Ti4CSb2P (P-3m1)

This crystal was built from Zr4CSb2P (P-3m1) by replacing Zr by Ti.

r2SCAN: meta-GGA DFT (our DFT code), gave the structure
PBEsol: plane-wave DFT (our DFT code), relaxed for itself

Computing times, on virtual CPUs of a shared Intel Xeon server
Method | k-points | One run
r2SCAN (our DFT code) | 12×12×3 | 80 s on 1 CPU
PBEsol (our DFT code) | 12×12×3 | 53 s on 1 CPU
OFR2 (VASP) | 12×12×3 | not given
LAK (VASP) | 12×12×3 | not given
HSE06 (our DFT code) | 10×10×3 | 47 s on 6 CPUs
One run is the wall time to compute the 8-atom cell from scratch, at fixed geometry with those k-points, plus any analysis of its bands, orbitals and charges, which differs between methods.

The formation energy's elemental references include diamond-cubic C and orthorhombic P. The resistivity is only the part that phonons cause in a perfect, ordered crystal, by the Boltzmann equation with harmonic phonons and no thermal expansion. In tests, half of 74 compounds measured 1.1 to 2 times r2SCAN's value, or 1.2 to 2.1 times PBEsol's, in part from their defects. A quarter measured more, carbides often several times as much, and a few about a third less than was computed. With a mean free path under about 3 nm a real metal's resistivity begins to saturate. That is left out, and may be why PBEsol puts titanium's and vanadium's about 25% high. Vanadium's is 60% high in r2SCAN, which makes its coupling too strong. The mean over directions is the inverse of the mean conductivity, and is near a polycrystal's value.

The crystal is trigonal (P-3m1). Its primitive cell in POSCAR format:
Ti4CSb2P
1.0
3.4081 0 0
-1.7041 2.9515 0
0 0 13.034
C P Ti Sb
1 1 4 2
Direct
0 0 0
0 0 0.5
0.3333 0.6667 0.0807
0.6667 0.3333 0.9193
0.3333 0.6667 0.395
0.6667 0.3333 0.605
0.3333 0.6667 0.759
0.6667 0.3333 0.241

At 0 K, PBEsol finds no imaginary vibration in a supercell of 256 atoms.

Property | Method and value
Formation energy (eV/atom) | r2SCAN gives −0.835, PBEsol gives −0.819
Volume per atom (Å³) | r2SCAN gives 16.39, PBEsol gives 15.92
Resistivity from phonons at 300 K (mean over directions), in μΩ cm | PBEsol gives 53.0
Bulk modulus (GPa) | PBEsol gives 138

It has no band gap in r2SCAN, and the states at the Fermi level are mainly Ti d. It has none in HSE06 either.